Relaxed structures: Zr6MnTe2

In Zr6MnTe2, a fraction x of the Mn atoms was replaced by Ni. Every composition used one cell of 18 atoms with 2 of these sites, and the atoms and the lattice relaxed.

Zr6NiTe2 (P-62m), relaxed in PBE:
{"group": "P-62m", "cell": {"a": 7.732, "c": 3.708}, "sites": [["Ni", "1b", 0, 0, 0.5], ["Te", "2c", "1/3", "2/3", 0], ["Zr", "3f", 0, 0.2394, 0], ["Zr", "3g", 0, 0.5934, 0.5]]}
